Relaxed structures: Ti2Ni

Films of Ti2Ni were cut with (001), (100), (110) or (101) faces. Each has the bulk's composition, and bare surfaces. Indices refer to the conventional cell of the ordered crystal (I4/mmm). On the cubic axes of the simpler crystal in which Ti and Ni aren't told apart, (001) is of the type {100}, (100) is of the type {100}, (110) is of the type {110} and (101) is of the type {310}. The in-plane lattice was held at the bulk's, and all atoms relaxed.

Ti2Ni (I4/mmm), relaxed in r2SCAN+rVV10:
{"group": "I4/mmm", "cell": {"a": 2.984, "c": 9.648}, "sites": [["Ni", "2a", 0, 0, 0], ["Ti", "4e", 0, 0, 0.3429]]}

The (001) surface of Ti2Ni (I4/mmm), 14.4 Å film, spin-polarized, relaxed in r2SCAN:
9
Lattice="2.9919 0 0 0 2.9919 0 0 0 25.5948" pbc="T T F"
Ti 0 0 6.409
Ni 1.496 1.496 7.951
Ti 0 0 9.458
Ti 1.496 1.496 11.275
Ni 0 0 12.797
Ti 1.496 1.496 14.32
Ti 0 0 16.137
Ni 1.496 1.496 17.644
Ti 0 0 19.186

The (001) surface of Ti2Ni (I4/mmm), 14.4 Å film, spin-polarized, relaxed in PBEsol:
9
Lattice="2.9732 0 0 0 2.9732 0 0 0 25.5948" pbc="T T F"
Ti 0 0 6.54
Ni 1.487 1.487 7.988
Ti 0 0 9.505
Ti 1.487 1.487 11.292
Ni 0 0 12.797
Ti 1.487 1.487 14.303
Ti 0 0 16.09
Ni 1.487 1.487 17.607
Ti 0 0 19.055

The (001) surface of Ti2Ni (I4/mmm), 14.4 Å film, spin-polarized, relaxed in r2SCAN+rVV10:
9
Lattice="2.9841 0 0 0 2.9841 0 0 0 25.5948" pbc="T T F"
Ti 0 0 6.425
Ni 1.492 1.492 7.969
Ti 0 0 9.469
Ti 1.492 1.492 11.281
Ni 0 0 12.797
Ti 1.492 1.492 14.314
Ti 0 0 16.126
Ni 1.492 1.492 17.626
Ti 0 0 19.169

The (100) surface of Ti2Ni (I4/mmm), 13.4 Å film, relaxed in r2SCAN:
27
Lattice="9.6804 0 0 0 2.9919 0 0 0 24.8926" pbc="T T F"
Ti 1.621 1.496 6.506
Ti 8.059 1.496 6.506
Ni 4.84 1.496 6.627
Ni 0 0 7.531
Ti 3.392 0 7.985
Ti 6.288 0 7.985
Ti 1.471 1.496 9.411
Ti 8.209 1.496 9.411
Ni 4.84 1.496 9.646
Ti 3.279 0 10.948
Ti 6.402 0 10.948
Ni 0 0 11.04
Ti 1.508 1.496 12.446
Ni 4.84 1.496 12.446
Ti 8.173 1.496 12.446
Ni 0 0 13.852
Ti 3.279 0 13.945
Ti 6.402 0 13.945
Ni 4.84 1.496 15.247
Ti 1.471 1.496 15.482
Ti 8.209 1.496 15.482
Ti 3.392 0 16.908
Ti 6.288 0 16.908
Ni 0 0 17.361
Ni 4.84 1.496 18.266
Ti 1.621 1.496 18.386
Ti 8.059 1.496 18.386

The (100) surface of Ti2Ni (I4/mmm), 13.4 Å film, relaxed in PBEsol:
27
Lattice="9.5817 0 0 0 2.9732 0 0 0 24.8926" pbc="T T F"
Ti 1.569 1.487 6.563
Ti 8.013 1.487 6.563
Ni 4.791 1.487 6.674
Ni 0 0 7.843
Ti 3.327 0 7.992
Ti 6.254 0 7.992
Ti 1.491 1.487 9.46
Ti 8.091 1.487 9.46
Ni 4.791 1.487 9.592
Ni 0 0 10.986
Ti 3.261 0 10.962
Ti 6.32 0 10.962
Ti 1.497 1.487 12.446
Ni 4.791 1.487 12.446
Ti 8.084 1.487 12.446
Ni 0 0 13.907
Ti 3.261 0 13.931
Ti 6.32 0 13.931
Ni 4.791 1.487 15.301
Ti 1.491 1.487 15.433
Ti 8.091 1.487 15.433
Ti 3.327 0 16.9
Ti 6.254 0 16.9
Ni 0 0 17.049
Ni 4.791 1.487 18.218
Ti 1.569 1.487 18.329
Ti 8.013 1.487 18.329

The (100) surface of Ti2Ni (I4/mmm), 13.4 Å film, relaxed in r2SCAN+rVV10:
27
Lattice="9.6475 0 0 0 2.9841 0 0 0 24.8926" pbc="T T F"
Ti 1.614 1.492 6.513
Ti 8.033 1.492 6.513
Ni 4.824 1.492 6.64
Ni 0 0 7.571
Ti 3.376 0 7.993
Ti 6.271 0 7.993
Ti 1.466 1.492 9.42
Ti 8.182 1.492 9.42
Ni 4.824 1.492 9.644
Ni 0 0 11.039
Ti 3.268 0 10.951
Ti 6.379 0 10.951
Ti 1.504 1.492 12.446
Ni 4.824 1.492 12.446
Ti 8.143 1.492 12.446
Ni 0 0 13.853
Ti 3.268 0 13.941
Ti 6.379 0 13.941
Ni 4.824 1.492 15.249
Ti 1.466 1.492 15.472
Ti 8.182 1.492 15.472
Ti 3.376 0 16.9
Ti 6.271 0 16.9
Ni 0 0 17.322
Ni 4.824 1.492 18.252
Ti 1.614 1.492 18.379
Ti 8.033 1.492 18.379

The (110) surface of Ti2Ni (I4/mmm), 12.6 Å film, relaxed in r2SCAN:
18
Lattice="4.2311 0 0 -2.1156 4.8402 0 0 0 23.5117" pbc="T T F"
Ti 0 1.453 6.534
Ti 2.116 3.387 6.534
Ni 2.116 0 6.648
Ni 0 0 8.496
Ti 2.116 1.542 8.579
Ti 0 3.298 8.579
Ni 2.116 0 10.698
Ti 0 1.517 10.707
Ti 2.116 3.323 10.707
Ni 0 0 12.813
Ti 2.116 1.517 12.804
Ti 0 3.323 12.804
Ti 0 1.542 14.932
Ti 2.116 3.298 14.932
Ni 2.116 0 15.016
Ni 0 0 16.864
Ti 2.116 1.453 16.978
Ti 0 3.387 16.978

The (110) surface of Ti2Ni (I4/mmm), 12.6 Å film, relaxed in PBEsol:
18
Lattice="4.2047 0 0 -2.1023 4.7908 0 0 0 23.5117" pbc="T T F"
Ti 0 1.442 6.563
Ti 2.102 3.349 6.563
Ni 2.102 0 6.669
Ni 0 0 8.536
Ti 2.102 1.529 8.596
Ti 0 3.262 8.596
Ni 2.102 0 10.698
Ti 0 1.502 10.715
Ti 2.102 3.289 10.715
Ni 0 0 12.814
Ti 2.102 1.502 12.797
Ti 0 3.289 12.797
Ti 0 1.529 14.916
Ti 2.102 3.262 14.916
Ni 2.102 0 14.976
Ni 0 0 16.843
Ti 2.102 1.442 16.949
Ti 0 3.349 16.949

The (110) surface of Ti2Ni (I4/mmm), 12.6 Å film, relaxed in r2SCAN+rVV10:
18
Lattice="4.2201 0 0 -2.1101 4.8237 0 0 0 23.5117" pbc="T T F"
Ti 0 1.449 6.539
Ti 2.11 3.375 6.539
Ni 2.11 0 6.657
Ni 0 0 8.51
Ti 2.11 1.537 8.586
Ti 0 3.287 8.586
Ni 2.11 0 10.698
Ti 0 1.511 10.71
Ti 2.11 3.313 10.71
Ni 0 0 12.814
Ti 2.11 1.511 12.802
Ti 0 3.313 12.802
Ti 0 1.537 14.925
Ti 2.11 3.287 14.925
Ni 2.11 0 15.002
Ni 0 0 16.854
Ti 2.11 1.449 16.973
Ti 0 3.375 16.973

The (101) surface of Ti2Ni (I4/mmm), 14.2 Å film, relaxed in r2SCAN:
15
Lattice="2.9919 0 0 -1.4959 5.0661 0 0 0 26.305" pbc="T T F"
Ti 0 4.279 6.564
Ni 0 0.853 7.58
Ti 1.496 2.853 8.319
Ti 0 4.99 9.349
Ni 0 1.85 10.255
Ti 1.496 3.673 11.278
Ti 1.496 0.778 12.175
Ni 0 2.67 13.152
Ti 1.496 4.561 14.13
Ti 1.496 1.667 15.027
Ni 0 3.489 16.05
Ti 0 0.35 16.956
Ti 1.496 2.486 17.986
Ni 0 4.486 18.725
Ti 0 1.06 19.741

The (101) surface of Ti2Ni (I4/mmm), 14.2 Å film, relaxed in PBEsol:
15
Lattice="2.9732 0 0 -1.4866 5.0162 0 0 0 26.305" pbc="T T F"
Ti 0 4.104 6.608
Ni 0 0.797 7.579
Ti 1.487 2.783 8.384
Ti 0 4.917 9.359
Ni 0 1.808 10.304
Ti 1.487 3.64 11.289
Ti 1.487 0.767 12.182
Ni 0 2.643 13.152
Ti 1.487 4.52 14.123
Ti 1.487 1.647 15.016
Ni 0 3.478 16.001
Ti 0 0.369 16.946
Ti 1.487 2.504 17.921
Ni 0 4.49 18.726
Ti 0 1.183 19.697

The (101) surface of Ti2Ni (I4/mmm), 14.2 Å film, relaxed in r2SCAN+rVV10:
15
Lattice="2.9841 0 0 -1.492 5.0492 0 0 0 26.305" pbc="T T F"
Ti 0 4.247 6.573
Ni 0 0.847 7.588
Ti 1.492 2.837 8.335
Ti 0 4.97 9.356
Ni 0 1.839 10.266
Ti 1.492 3.66 11.282
Ti 1.492 0.775 12.177
Ni 0 2.661 13.152
Ti 1.492 4.547 14.128
Ti 1.492 1.662 15.023
Ni 0 3.482 16.039
Ti 0 0.352 16.949
Ti 1.492 2.485 17.97
Ni 0 4.474 18.717
Ti 0 1.075 19.732
